Tetragonal Cu2VSe4 from first principles

This crystal was built from Cu2VS4 (P-42m) by replacing S by Se.

Method
r2SCAN+D3(BJ): meta-GGA DFT (VASP), gave the structure
HSE06+D3(BJ): hybrid DFT (VASP), at the r2SCAN+D3(BJ) geometry
rev-vdW-DF2: plane-wave DFT (Quantum ESPRESSO), relaxed for itself

Computing times, on virtual CPUs of a shared Intel Xeon server
Method | k-points | One run
r2SCAN+D3(BJ) (VASP) | 8×8×8 | not given
r2SCAN+D3(BJ) (GPAW) | 8×8×8 | 2.4 min on 8 CPUs
rev-vdW-DF2 (Quantum ESPRESSO) | 8×8×8 | not given
r2SCAN (VASP) | 8×8×8 | not given
MS0 (VASP) | 8×8×8 | not given
HSE06+D3(BJ) (VASP) | 6×6×6 | not given
One run is the wall time to compute the 7-atom cell from scratch, at fixed geometry with those k-points, plus any analysis of its bands, orbitals and charges, which differs between methods. HSE06+D3(BJ) (VASP) takes its exact exchange from every second k-point along each axis.

HSE06+D3(BJ) tends to make a metal's bands too wide and its moments too large, so a GGA is often nearer to measurement. The density of states is a broadened average over interpolated bands, and can be 20% or more from the value at the Fermi level itself.

Structure
The crystal is tetragonal (P-42m). Its primitive cell in extended XYZ format, in Å:
7
Lattice="5.5045 0 0 0 5.5045 0 0 0 5.2866" pbc="T T T"
Se 1.307 1.307 1.363
Se 1.307 4.197 3.923
Se 4.197 4.197 1.363
Se 4.197 1.307 3.923
V 0 0 0
Cu 2.752 0 0
Cu 0 2.752 0

Properties
Method | Formation energy (eV/atom) | Volume per atom (Å³) | Density of states within 0.4 eV of E_F (states/eV per atom)
r2SCAN+D3(BJ) | −0.444 | 22.88 | 0.63
HSE06+D3(BJ) | n/a | n/a | 0.44
rev-vdW-DF2 | −0.371 | 22.99 | 0.66

It has no band gap in r2SCAN+D3(BJ), and the states at the Fermi level are mainly Se p and Cu d. It has none in HSE06+D3(BJ) either.